TlGaSeTe (P4/mbm)

This crystal was built from InGaSeTe (Fmmm; itself made from InTe by substitution) by replacing In by Tl, then rearranging the Se and Te atoms into a pattern of space group P4/mbm.

VASP relaxed the cell in PBE, with PBE PAW potentials (Ga_d, Se, Te, Tl_d), a 450 eV cutoff, Gaussian smearing of 0.02 eV. That geometry also served for the hybrid HSE06@PBE (GPAW) and GLLB-SC (GPAW). A copy was also relaxed with the machine-learned potential MACE-MPA-0.

Computing times, on virtual CPUs of a shared server
Method | k-points | One run
PBE (VASP) | 4×3×3 | not given
GLLB-SC (GPAW) | 4×3×3 | 94 s on 4 CPUs
HSE06@PBE (GPAW) | 2×2×2 | 2.1 min on 4 CPUs
MACE-MPA-0 | n/a | under 1 s on 1 CPU
One run is the wall time to compute the 16-atom cell from scratch, at fixed geometry with those k-points, plus any analysis of its bands, orbitals and charges, which differs between methods.

Spin-orbit coupling is left out of the properties listed below, though the crystal holds Te and Tl.

data_TlGaSeTe
_symmetry_space_group_name_H-M 'P4/mbm'
_symmetry_Int_Tables_number 127
_cell_length_a 8.453
_cell_length_b 8.453
_cell_length_c 6.742
_cell_angle_alpha 90
_cell_angle_beta 90
_cell_angle_gamma 90
loop_
_atom_site_label
_atom_site_fract_x
_atom_site_fract_y
_atom_site_fract_z
Ga1 0 0.5 0.2386
Se1 0.3434 0.1566 0
Te1 0.1697 0.3303 0.5
Tl1 0 0 0.243

Ga has 2 Se at 2.47 and 2 Te at 2.69 Å.

Property | Method and value
Band gap (eV) | PBE gives 0.62, HSE06@PBE gives 0.96, GLLB-SC gives 1.47
Formation energy (eV/atom) | PBE gives −0.460, MACE-MPA-0 gives −0.489
Volume per atom (Å³) | PBE gives 30.11, MACE-MPA-0 gives 30.54
Harmonic-mean electron mass (m_e) | PBE gives 0.403, GLLB-SC gives 0.485
Harmonic-mean hole mass (m_e) | PBE gives 0.63, GLLB-SC gives 0.61

In PBE the gap is indirect; the valence edge is mainly Te p and Tl s; the conduction edge is mainly Tl p.

At 0 K, MACE-MPA-0 finds a vibration that is very soft or unstable.